Computed properties of SrAuAg (P-6m2)

The starting structure is a calculated one from the Alexandria database (agm003161653).

How was it computed?
We optimised the atoms and lattice with plane-wave r2SCAN in our DFT code, keeping the symmetry. For comparison we relaxed it with PBEsol (our DFT code).

Computing times, on virtual CPUs of a shared AMD EPYC server
Method | k-points | One run
r2SCAN (our DFT code) | 9×9×9 | 29 s on 1 CPU
PBEsol (our DFT code) | 9×9×9 | 19 s on 1 CPU
rSCAN (GPAW) | 9×9×9 | not given
mBEEF (VASP) | 9×9×9 | not given
HSE06 (our DFT code) | 7×7×7 | 48 s on 2 CPUs
RPA@r2SCAN (VASP) | n/a | not given
One run is the wall time to compute the 3-atom cell from scratch, at fixed geometry with those k-points, plus any analysis of its bands, orbitals and charges, which differs between methods. The RPA's time for a cell covers about twenty starts of its program, on the primitive cell and several k-meshes, which count as one run.

The plasma energy is the unscreened one, from the bands' slopes on the Fermi surface, which was sampled on a fine grid of its own, and not on the k-mesh. It is not the plasmon's energy, which is shifted by transitions between bands. Among metals that have been measured, Drude fits to optical data mostly come within 10% of such values for simple and noble metals. They are up to about 40% lower for transition metals and their compounds, and lower still for strongly correlated ones. The mean over directions is a root mean square. Spin-orbit coupling can matter with Au: in tests on metals with 5d elements, it lowered the plasma energy by 5% typically and 17% at most. The product ρλ of resistivity and mean free path follows from the Fermi surface alone, which was sampled on a fine grid of its own, and not on the k-mesh. It assumes one mean free path λ for all electrons, and gives neither ρ nor λ by itself. The smaller it is, the less resistivity a thin film's or wire's surfaces add. As a guide to real films it is rough: among metals that have been measured, fits to resistivity against thickness match it for some, and are larger for most, at times tenfold. The mean over directions is a harmonic one, and can be far from the value in any one direction: here the values in the basal plane and along c differ by a factor of up to 1.7. Spin-orbit coupling can matter with Au: in tests on W and Pt, it raised ρλ by 10 to 25%.

What does the calculation predict?
Property | r2SCAN | PBEsol
Formation energy (eV/atom) | −0.563 | −0.482
Volume per atom (Å³) | 25.99 | 25.03
Drude plasma energy (mean over directions), in eV | 5.02 | 5.04
Resistivity times mean free path, ρλ (mean over directions), in 10⁻¹⁶ Ω m² | 18.0 | 17.5

It has no band gap in r2SCAN. It has none in HSE06 either.

What is known of its stability?
At 0 K, PBEsol finds an imaginary vibration in a supercell of 162 atoms, which may only come from too few k-points, though PBEsol in the program VASP finds no imaginary vibration at the zone centre. The RPA's numerical error is about 5 meV per atom in a crystal with a clear gap and 15 in one without, or at times three times that, so it doesn't resolve smaller differences. In RPA@r2SCAN (VASP), at the r2SCAN geometry, this crystal's formation energy from the elements is −0.481 eV/atom.

Where are the atoms?
The crystal is hexagonal, P-6m2 (No. 187), with a = 4.737 Å, c = 4.013 Å. Its sites are Sr 1a (0, 0, 0); Ag 1d (1/3, 2/3, 1/2); Au 1f (2/3, 1/3, 1/2).